Relaxed structures: SrGaN

In SrGaN, every Sr atom was replaced by Ca or Ba. Each began in the structure of SrGaN, and the atoms and the lattice relaxed within its symmetry.

SrGaN (P4/nmm), relaxed in LDA (GPAW):
{"group": "P4/nmm", "origin": 2, "cell": {"a": 3.719, "c": 7.682}, "sites": [["Ga", "2c", 0.25, 0.25, 0.4231], ["N", "2c", 0.25, 0.25, 0.1788], ["Sr", "2c", 0.25, 0.25, 0.8445]]}

SrGaN (P4/nmm), relaxed in vdW-DF3-opt2 (Quantum ESPRESSO):
{"group": "P4/nmm", "origin": 2, "cell": {"a": 3.794, "c": 7.721}, "sites": [["Ga", "2c", 0.25, 0.25, 0.4199], ["N", "2c", 0.25, 0.25, 0.1793], ["Sr", "2c", 0.25, 0.25, 0.8436]]}

CaGaN (P4/nmm), relaxed in PBEsol (our DFT code):
{"group": "P4/nmm", "origin": 2, "cell": {"a": 3.534, "c": 7.464}, "sites": [["Ca", "2c", 0.25, 0.25, 0.8511], ["Ga", "2c", 0.25, 0.25, 0.4182], ["N", "2c", 0.25, 0.25, 0.1708]]}

CaGaN (P4/nmm), relaxed in LDA (GPAW):
{"group": "P4/nmm", "origin": 2, "cell": {"a": 3.495, "c": 7.46}, "sites": [["Ca", "2c", 0.25, 0.25, 0.8521], ["Ga", "2c", 0.25, 0.25, 0.4205], ["N", "2c", 0.25, 0.25, 0.1692]]}

CaGaN (P4/nmm), relaxed in vdW-DF3-opt2 (Quantum ESPRESSO):
{"group": "P4/nmm", "origin": 2, "cell": {"a": 3.557, "c": 7.477}, "sites": [["Ca", "2c", 0.25, 0.25, 0.8511], ["Ga", "2c", 0.25, 0.25, 0.4189], ["N", "2c", 0.25, 0.25, 0.1705]]}

BaGaN (P4/nmm), unstable to distortion according to a learned potential, relaxed in LDA (GPAW):
{"group": "P4/nmm", "origin": 2, "cell": {"a": 3.917, "c": 8.067}, "sites": [["Ba", "2c", 0.25, 0.25, 0.8416], ["Ga", "2c", 0.25, 0.25, 0.4285], ["N", "2c", 0.25, 0.25, 0.1957]]}

BaGaN (P4/nmm), unstable to distortion according to a learned potential, relaxed in vdW-DF3-opt2 (Quantum ESPRESSO):
{"group": "P4/nmm", "origin": 2, "cell": {"a": 4.01, "c": 8.1}, "sites": [["Ba", "2c", 0.25, 0.25, 0.8402], ["Ga", "2c", 0.25, 0.25, 0.4226], ["N", "2c", 0.25, 0.25, 0.1934]]}

BaGaN (P4/nmm), unstable to distortion according to a learned potential, relaxed in r2SCAN (our DFT code):
{"group": "P4/nmm", "origin": 2, "cell": {"a": 4.029, "c": 8.133}, "sites": [["Ba", "2c", 0.25, 0.25, 0.8393], ["Ga", "2c", 0.25, 0.25, 0.4214], ["N", "2c", 0.25, 0.25, 0.1957]]}

BaGaN (P4/nmm), held on the lattice of SrGaN, relaxed in PBEsol (our DFT code):
{"group": "P4/nmm", "origin": 2, "cell": {"a": 3.762, "c": 7.697}, "sites": [["Ba", "2c", 0.25, 0.25, 0.8479], ["Ga", "2c", 0.25, 0.25, 0.4365], ["N", "2c", 0.25, 0.25, 0.2001]]}

BaGaN (P4/nmm), held on the lattice of SrGaN, relaxed in LDA (GPAW):
{"group": "P4/nmm", "origin": 2, "cell": {"a": 3.719, "c": 7.682}, "sites": [["Ba", "2c", 0.25, 0.25, 0.849], ["Ga", "2c", 0.25, 0.25, 0.4409], ["N", "2c", 0.25, 0.25, 0.2002]]}

BaGaN (P4/nmm), held on the lattice of SrGaN, relaxed in vdW-DF3-opt2 (Quantum ESPRESSO):
{"group": "P4/nmm", "origin": 2, "cell": {"a": 3.794, "c": 7.722}, "sites": [["Ba", "2c", 0.25, 0.25, 0.8466], ["Ga", "2c", 0.25, 0.25, 0.436], ["N", "2c", 0.25, 0.25, 0.199]]}

BaGaN (P4/nmm), held on the lattice of SrGaN, relaxed in r2SCAN (our DFT code):
{"group": "P4/nmm", "origin": 2, "cell": {"a": 3.807, "c": 7.743}, "sites": [["Ba", "2c", 0.25, 0.25, 0.8463], ["Ga", "2c", 0.25, 0.25, 0.4346], ["N", "2c", 0.25, 0.25, 0.2004]]}
